Relaxed structures: HfZnO3

A uniaxial stress strained HfZnO3 along [0001]. Positive strain is tensile. The atoms and the rest of the lattice relaxed, so that the only stress is the imposed one.

HfZnO3 (R32), relaxed in PBEsol (GPAW):
{"group": "R32", "cell": {"a": 5.256, "c": 14.524}, "sites": [["Hf", "6c", 0, 0, 0.3962], ["O", "9d", 0, 0.6886, 0], ["O", "9e", 0, 0.2941, 0.5], ["Zn", "6c", 0, 0, 0.1131]]}

HfZnO3 (R32), +0.75% uniaxial strain along [0001], relaxed in PBEsol (GPAW):
{"group": "R32", "cell": {"a": 5.245, "c": 14.633}, "sites": [["Hf", "6c", 0, 0, 0.3966], ["O", "9d", 0, 0.6879, 0], ["O", "9e", 0, 0.2943, 0.5], ["Zn", "6c", 0, 0, 0.113]]}

HfZnO3 (R32), +1.5% uniaxial strain along [0001], relaxed in PBEsol (GPAW):
{"group": "R32", "cell": {"a": 5.235, "c": 14.742}, "sites": [["Hf", "6c", 0, 0, 0.397], ["O", "9d", 0, 0.6872, 0], ["O", "9e", 0, 0.2944, 0.5], ["Zn", "6c", 0, 0, 0.113]]}

HfZnO3 (R32), +2.25% uniaxial strain along [0001], relaxed in PBEsol (GPAW):
{"group": "R32", "cell": {"a": 5.225, "c": 14.851}, "sites": [["Hf", "6c", 0, 0, 0.3974], ["O", "9d", 0, 0.6864, 0], ["O", "9e", 0, 0.2946, 0.5], ["Zn", "6c", 0, 0, 0.1131]]}

HfZnO3 (R32), +2.25% uniaxial strain along [0001], other dimensions held, relaxed in PBEsol (GPAW):
{"group": "R32", "cell": {"a": 5.256, "c": 14.851}, "sites": [["Hf", "6c", 0, 0, 0.3971], ["O", "9d", 0, 0.6846, 0], ["O", "9e", 0, 0.2938, 0.5], ["Zn", "6c", 0, 0, 0.1142]]}
